Relaxed structures: SnZnGe2O6

Films of SnZnGe2O6 were cut with (001) or (010) faces. Each has the bulk's composition, and bare surfaces. Indices refer to the conventional cell of the ordered crystal (C2/c). The in-plane lattice was held at the bulk's, and all atoms relaxed.

SnZnGe2O6 (C2/c), relaxed in PBEsol:
{"group": "C2/c", "cell": {"a": 10.93, "b": 10.165, "c": 5.615, "beta": 109.48}, "sites": [["Ge", "8f", 0.2247, 0.0947, 0.1966], ["O", "8f", 0.0842, 0.1937, 0.1081], ["O", "8f", 0.1351, 0.3168, 0.6533], ["O", "8f", 0.2111, 0.0395, 0.8867], ["Sn", "4e", 0, 0.3538, 0.25], ["Zn", "4e", 0, 0.219, 0.75]]}

SnZnGe2O6 (C2/c), relaxed in r2SCAN:
{"group": "C2/c", "cell": {"a": 10.972, "b": 10.092, "c": 5.617, "beta": 109.66}, "sites": [["Ge", "8f", 0.2251, 0.0963, 0.2037], ["O", "8f", 0.0853, 0.1948, 0.11], ["O", "8f", 0.1367, 0.3124, 0.6522], ["O", "8f", 0.2119, 0.0338, 0.9012], ["Sn", "4e", 0, 0.353, 0.25], ["Zn", "4e", 0, 0.2181, 0.75]]}

The (001) surface of SnZnGe2O6 (C2/c), 10.6 Å film, relaxed in PBEsol:
40
Lattice="7.4631 0.0007 0 -0.541 7.4434 0 0 0 22.4429" pbc="T T F"
Sn 3.724 4.224 6.269
O 5.711 4.63 6.36
O 6.212 1.491 6.679
O 3.601 2.502 7.349
Ge 4.843 1.301 7.74
Zn 0.179 1.582 7.802
Ge 6.581 4.76 7.834
O 3.771 7.098 7.923
O -0.206 6.371 8.04
O 0.396 3.589 8.183
O 1.418 1.116 9.143
O 5.345 4.588 9.193
O 5.551 1.695 9.424
Ge 0.71 6.855 9.488
Zn 4.001 6.236 9.557
O 2.049 5.769 9.837
Sn 1.743 3.431 9.887
Ge 5.681 3.196 10.316
O -0.281 6.532 10.925
O -0.173 3.391 11.019
O 4.353 6.604 11.424
O 4.46 3.463 11.518
Ge 5.961 6.8 12.127
O 2.13 4.226 12.605
Sn 2.436 6.564 12.556
Zn 0.178 3.759 12.886
O 6.632 0.857 13.019
Ge 3.47 3.14 12.955
O 6.297 5.407 13.25
O 3.302 1.435 13.3
O 3.783 6.406 14.26
O 4.385 3.623 14.403
O 0.408 2.896 14.52
Zn 4.541 0.969 14.641
Ge 5.061 5.236 14.609
Ge 7.34 1.251 14.703
O 1.119 0.049 15.093
O 5.971 1.061 15.764
O 5.932 5.365 16.083
Sn 0.455 5.771 16.174

The (010) surface of SnZnGe2O6 (C2/c), 10.2 Å film, relaxed in PBEsol:
40
Lattice="10.491 -0.0004 0 -1.0546 5.5152 0 0 0 22.5356" pbc="T T F"
O 1.037 2.867 6.739
O 7.872 5.406 6.739
Sn -0.791 4.136 7.224
Ge 7.991 0.277 8.119
Ge 1.973 2.48 8.119
O 3.709 2.765 8.299
O 5.2 5.508 8.299
O 1.714 0.709 8.552
Zn 4.982 1.379 8.59
O 8.25 2.049 8.552
O 1.089 3.525 9.363
O 7.82 4.747 9.363
Zn 4.455 4.136 9.83
Ge 7.582 3.062 9.894
Ge 1.327 5.21 9.894
O 4.114 0.118 10.013
O 5.849 2.64 10.013
Sn -0.264 1.379 10.743
O 3.31 2.86 11.216
O 5.599 5.412 11.216
O 8.555 2.86 11.32
O 0.354 5.412 11.32
Sn 4.982 1.379 11.793
O 9.36 0.118 12.523
O 0.604 2.64 12.523
Ge 2.336 3.062 12.642
Ge 6.573 5.21 12.642
Zn -0.791 4.136 12.705
O 6.334 3.525 13.173
O 2.575 4.747 13.173
Zn -0.264 1.379 13.945
O 6.959 0.708 13.983
O 3.005 2.049 13.983
O 8.954 2.764 14.237
O -0.045 5.508 14.237
Ge 2.745 0.277 14.416
Ge 7.218 2.48 14.416
Sn 4.455 4.136 15.312
O 6.283 2.867 15.796
O 2.627 5.406 15.796

The (010) surface of SnZnGe2O6 (C2/c), 10.2 Å film, relaxed in r2SCAN:
40
Lattice="10.5089 0.0263 0 -1.0424 5.5204 0 0 0 22.5356" pbc="T T F"
O 1.068 2.875 6.745
O 7.877 5.432 6.745
Sn -0.782 4.14 7.108
Ge 7.983 0.274 8.125
Ge 2.004 2.512 8.125
O 3.73 2.792 8.311
O 5.216 5.515 8.311
O 1.78 0.754 8.554
Zn 4.994 1.393 8.587
O 8.208 2.033 8.554
O 1.148 3.582 9.334
O 7.797 4.725 9.334
Zn 4.473 4.153 9.846
Ge 7.588 3.06 9.888
Ge 1.357 5.247 9.888
O 4.122 0.149 10.046
O 5.865 2.638 10.046
Sn -0.261 1.38 10.757
O 3.32 2.873 11.236
O 5.625 5.434 11.236
O 8.575 2.887 11.3
O 0.37 5.42 11.3
Sn 4.994 1.393 11.779
O 9.377 0.162 12.49
O 0.611 2.624 12.49
Ge 2.334 3.047 12.647
Ge 6.612 5.26 12.647
Zn -0.782 4.14 12.69
O 6.403 3.596 13.201
O 2.543 4.711 13.201
Zn -0.261 1.38 13.949
O 7.034 0.767 13.981
O 2.954 2.02 13.981
O 8.984 2.805 14.224
O -0.039 5.502 14.224
Ge 2.729 0.261 14.411
Ge 7.259 2.526 14.411
Sn 4.473 4.153 15.428
O 6.322 2.888 15.791
O 2.623 5.419 15.791
